Relaxed structures: CrBr2

Films of CrBr2 with (001) faces were cut to different thicknesses. Each has the bulk's composition, and bare surfaces. The in-plane lattice was held at the bulk's, and all atoms relaxed.

CrBr2 (P42/mnm), spin-polarized, relaxed in r2SCAN (our DFT code):
{"group": "P4_2/mnm", "cell": {"a": 6.788, "c": 3.69}, "sites": [["Br", "4f", 0.1811, 0.8189, 0.5], ["Cr", "2a", 0, 0, 0]]}

CrBr2 (P42/mnm), spin-polarized, relaxed in PBEsol (VASP) (doubtful: it relaxed to a cell whose proportions differ from the given one's by over 8%):
{"group": "P4_2/mnm", "cell": {"a": 6.321, "c": 3.754}, "sites": [["Br", "4f", 0.1926, 0.8074, 0.5], ["Cr", "2a", 0, 0, 0]]}

CrBr2 (P42/mnm), spin-polarized, relaxed in r2SCAN+rVV10 (our DFT code):
{"group": "P4_2/mnm", "cell": {"a": 6.622, "c": 3.693}, "sites": [["Br", "4f", 0.1856, 0.8144, 0.5], ["Cr", "2a", 0, 0, 0]]}

The (001) surface of CrBr2 (P42/mnm), 3.7 Å film, spin-polarized, relaxed in r2SCAN (our DFT code):
6
Lattice="6.7967 0 0 0 6.7967 0 0 0 14.8748" pbc="T T F"
Br 1.699 1.699 6.642
Br 5.098 5.098 6.642
Cr 0 0 7.437
Cr 3.398 3.398 7.437
Br 5.098 1.699 8.233
Br 1.699 5.098 8.233

The (001) surface of CrBr2 (P42/mnm), 3.7 Å film, spin-polarized, relaxed in PBEsol (VASP):
6
Lattice="6.32 0 0 0 6.32 0 0 0 14.8748" pbc="T T F"
Br 1.58 1.58 6.433
Br 4.74 4.74 6.433
Cr 0 0 7.437
Cr 3.16 3.16 7.437
Br 4.74 1.58 8.442
Br 1.58 4.74 8.442

The (001) surface of CrBr2 (P42/mnm), 3.7 Å film, spin-polarized, relaxed in r2SCAN+rVV10 (our DFT code):
6
Lattice="6.6235 0 0 0 6.6235 0 0 0 14.8748" pbc="T T F"
Br 1.656 1.656 6.56
Br 4.968 4.968 6.56
Cr 0 0 7.437
Cr 3.312 3.312 7.437
Br 4.968 1.656 8.315
Br 1.656 4.968 8.315

The (001) surface of CrBr2 (P42/mnm), 5.6 Å film, spin-polarized, relaxed in r2SCAN (our DFT code):
9
Lattice="6.7967 0 0 0 6.7967 0 0 0 16.7495" pbc="T T F"
Br 1.755 1.755 6.495
Br 5.042 5.042 6.495
Cr 0 0 6.861
Br 5.292 1.505 8.375
Cr 3.398 3.398 8.375
Br 1.505 5.292 8.375
Cr 0 0 9.889
Br 1.755 1.755 10.254
Br 5.042 5.042 10.254

The (001) surface of CrBr2 (P42/mnm), 5.6 Å film, spin-polarized, relaxed in PBEsol (VASP):
9
Lattice="6.32 0 0 0 6.32 0 0 0 16.7495" pbc="T T F"
Br 1.76 1.76 6.499
Br 4.56 4.56 6.499
Cr 0 0 6.803
Br 4.939 1.381 8.375
Cr 3.16 3.16 8.375
Br 1.381 4.939 8.375
Cr 0 0 9.947
Br 1.76 1.76 10.25
Br 4.56 4.56 10.25

The (001) surface of CrBr2 (P42/mnm), 5.6 Å film, spin-polarized, relaxed in r2SCAN+rVV10 (our DFT code):
9
Lattice="6.6235 0 0 0 6.6235 0 0 0 16.7495" pbc="T T F"
Br 1.759 1.759 6.493
Br 4.864 4.864 6.493
Cr 0 0 6.835
Br 5.158 1.466 8.375
Cr 3.312 3.312 8.375
Br 1.466 5.158 8.375
Cr 0 0 9.915
Br 1.759 1.759 10.256
Br 4.864 4.864 10.256

The (001) surface of CrBr2 (P42/mnm), 7.5 Å film, spin-polarized, relaxed in r2SCAN (our DFT code):
12
Lattice="6.7967 0 0 0 6.7967 0 0 0 18.6243" pbc="T T F"
Br 1.801 1.801 6.535
Br 4.996 4.996 6.535
Cr 0 0 6.978
Cr 3.398 3.398 8.248
Br 5.417 1.379 8.523
Br 1.379 5.417 8.523
Br 2.019 2.019 10.102
Br 4.778 4.778 10.102
Cr 0 0 10.376
Cr 3.398 3.398 11.646
Br 5.199 1.597 12.089
Br 1.597 5.199 12.089

The (001) surface of CrBr2 (P42/mnm), 7.5 Å film, spin-polarized, relaxed in PBEsol (VASP):
12
Lattice="6.32 0 0 0 6.32 0 0 0 18.6243" pbc="T T F"
Br 1.74 1.74 6.474
Br 4.58 4.58 6.474
Cr 0 0 6.918
Cr 3.16 3.16 8.213
Br 4.979 1.341 8.481
Br 1.341 4.979 8.481
Br 1.819 1.819 10.144
Br 4.501 4.501 10.144
Cr 0 0 10.412
Cr 3.16 3.16 11.706
Br 4.9 1.42 12.151
Br 1.42 4.9 12.151

The (001) surface of CrBr2 (P42/mnm), 7.5 Å film, spin-polarized, relaxed in r2SCAN+rVV10 (our DFT code):
12
Lattice="6.6235 0 0 0 6.6235 0 0 0 18.6243" pbc="T T F"
Br 1.786 1.786 6.521
Br 4.837 4.837 6.521
Cr 0 0 6.964
Cr 3.312 3.312 8.23
Br 5.239 1.385 8.499
Br 1.385 5.239 8.499
Br 1.927 1.927 10.125
Br 4.696 4.696 10.125
Cr 0 0 10.395
Cr 3.312 3.312 11.66
Br 5.098 1.526 12.104
Br 1.526 5.098 12.104

The (001) surface of CrBr2 (P42/mnm), 9.4 Å film, spin-polarized, relaxed in r2SCAN (our DFT code):
15
Lattice="6.7967 0 0 0 6.7967 0 0 0 20.499" pbc="T T F"
Br 1.847 1.847 6.615
Br 4.95 4.95 6.615
Cr 0 0 6.919
Cr 3.398 3.398 8.33
Br 5.436 1.361 8.498
Br 1.361 5.436 8.498
Cr 0 0 10.25
Br 2.189 2.189 10.25
Br 4.607 4.607 10.25
Br 5.436 1.361 12.001
Br 1.361 5.436 12.001
Cr 3.398 3.398 12.169
Cr 0 0 13.58
Br 1.847 1.847 13.884
Br 4.95 4.95 13.884

The (001) surface of CrBr2 (P42/mnm), 9.4 Å film, spin-polarized, relaxed in PBEsol (VASP):
15
Lattice="6.32 0 0 0 6.32 0 0 0 20.499" pbc="T T F"
Br 1.769 1.769 6.51
Br 4.551 4.551 6.51
Cr 0 0 6.844
Cr 3.16 3.16 8.275
Br 4.992 1.328 8.437
Br 1.328 4.992 8.437
Cr 0 0 10.25
Br 1.943 1.943 10.25
Br 4.377 4.377 10.25
Br 4.992 1.328 12.062
Br 1.328 4.992 12.062
Cr 3.16 3.16 12.224
Cr 0 0 13.655
Br 1.769 1.769 13.989
Br 4.551 4.551 13.989

The (001) surface of CrBr2 (P42/mnm), 9.4 Å film, spin-polarized, relaxed in r2SCAN+rVV10 (our DFT code):
15
Lattice="6.6235 0 0 0 6.6235 0 0 0 20.499" pbc="T T F"
Br 1.828 1.828 6.584
Br 4.796 4.796 6.584
Cr 0 0 6.887
Cr 3.312 3.312 8.322
Br 5.275 1.349 8.488
Br 1.349 5.275 8.488
Cr 0 0 10.25
Br 2.094 2.094 10.25
Br 4.529 4.529 10.25
Br 5.275 1.349 12.011
Br 1.349 5.275 12.011
Cr 3.312 3.312 12.177
Cr 0 0 13.612
Br 1.828 1.828 13.915
Br 4.796 4.796 13.915
